Computed properties of Mg2CdZnTe4 (C2)

Mg2CdZnTe4 was built from Mg2CdZnTe4 (P-4m2; itself made from MgCdTe2 by substitution) by rearranging the Mg and Zn atoms into a pattern of space group C2.

Method
We optimised the atoms and lattice with plane-wave HSE06 in VASP, keeping the symmetry. For comparison we relaxed it with r2SCAN (VASP) and the machine-learned potential PET-OMat-S+D3(BJ).

Computing times, on virtual CPUs of a shared Intel Xeon server
Method | k-points | One run
HSE06 (VASP) | 3×3×3 | not given
r2SCAN (VASP) | 4×4×4 | not given
GLLB-SC (GPAW) | 4×4×4 | 9.3 min on 6 CPUs
SCAN+rVV10 (VASP) | 4×4×4 | not given
PET-OMat-S+D3(BJ) | n/a | under 1 s on 1 CPU
One run is the wall time to compute the 16-atom cell from scratch, at fixed geometry with those k-points, plus any analysis of its bands, orbitals and charges, which differs between methods. Semilocal runs correct the energies, forces and stresses of HSE06 (VASP) for a coarse k-mesh, and a single run's time leaves them out.

Spin-orbit coupling is left out of the properties listed below, though the crystal holds Te. The HSE06 k-mesh is coarse, which can put its gap about 0.05 eV off.

Structure
data_Mg2CdZnTe4
_symmetry_space_group_name_H-M 'C2'
_symmetry_Int_Tables_number 5
_cell_length_a 9.068
_cell_length_b 25.566
_cell_length_c 6.406
_cell_angle_alpha 90
_cell_angle_beta 134.92
_cell_angle_gamma 90
loop_
_atom_site_label
_atom_site_fract_x
_atom_site_fract_y
_atom_site_fract_z
Mg1 0 0.3788 0.5
Mg2 0 0.8768 0.5
Mg3 0 0.1224 0.5
Zn1 0 0.6219 0.5
Mg4 0 0.0015 0
Zn2 0 0.502 0
Cd1 0 0.747 0
Cd2 0 0.2495 0
Te1 0.2441 0.4415 0.4839
Te2 0.2496 0.8146 0.0041
Te3 0.2556 0.182 0.4951
Te4 0.2648 0.062 0.0148

Properties
Property | HSE06 | r2SCAN | PET-OMat-S+D3(BJ)
Band gap (eV) | 2.41 | 2.12 | n/a
Formation energy (eV/atom) | −0.808 | −0.801 | −0.580
Volume per atom (Å³) | 32.86 | 32.73 | 32.17
Bulk modulus (GPa) | n/a | n/a | 40

In HSE06 the gap is direct in this ordered cell; the valence edge is mainly Te p. LDA in the program GPAW disagrees on the band gap, giving 1.32 eV. The hybrid DD-RSH-CAM in the program VASP has no result, as it needs a permittivity, and no sound one was reached.

Stability
At 0 K, PET-OMat-S+D3(BJ) finds no imaginary vibration in a supercell of 64 atoms.